Relaxed structures: ZrRe2

In ZrRe2, a fraction x of the Zr atoms was replaced by Ti. Every composition used one cell of 12 atoms with 4 of these sites, and the atoms and the lattice relaxed.

Zr3TiRe8 (P3m1), relaxed in PBEsol:
{"group": "P3m1", "cell": {"a": 5.22, "c": 8.539}, "sites": [["Re", "1a", 0, 0, 0], ["Re", "1a", 0, 0, 0.4998], ["Re", "3d", 0.1717, 0.3433, 0.7478], ["Re", "3d", 0.3425, 0.1712, 0.2522], ["Ti", "1b", "1/3", "2/3", 0.4394], ["Zr", "1b", "1/3", "2/3", 0.0643], ["Zr", "1c", "2/3", "1/3", 0.558], ["Zr", "1c", "2/3", "1/3", 0.9385]]}

ZrTiRe4 (P63mc), relaxed in PBEsol:
{"group": "P6_3mc", "cell": {"a": 5.193, "c": 8.479}, "sites": [["Re", "2a", 0, 0, 0.0001], ["Re", "6c", 0.1717, 0.3433, 0.7502], ["Ti", "2b", "1/3", "2/3", 0.4382], ["Zr", "2b", "1/3", "2/3", 0.061]]}

ZrTi3Re8 (P3m1), relaxed in PBEsol:
{"group": "P3m1", "cell": {"a": 5.165, "c": 8.419}, "sites": [["Re", "1a", 0, 0, 0.0002], ["Re", "1a", 0, 0, 0.5003], ["Re", "3d", 0.1717, 0.3434, 0.7479], ["Re", "3d", 0.3443, 0.1721, 0.2527], ["Ti", "1b", "1/3", "2/3", 0.4431], ["Ti", "1c", "2/3", "1/3", 0.56], ["Ti", "1c", "2/3", "1/3", 0.933], ["Zr", "1b", "1/3", "2/3", 0.0616]]}

TiRe2 (P63/mmc), relaxed in PBEsol:
{"group": "P6_3/mmc", "cell": {"a": 5.137, "c": 8.352}, "sites": [["Re", "2a", 0, 0, 0], ["Re", "6h", 0.1722, 0.3444, 0.75], ["Ti", "4f", "1/3", "2/3", 0.0609]]}
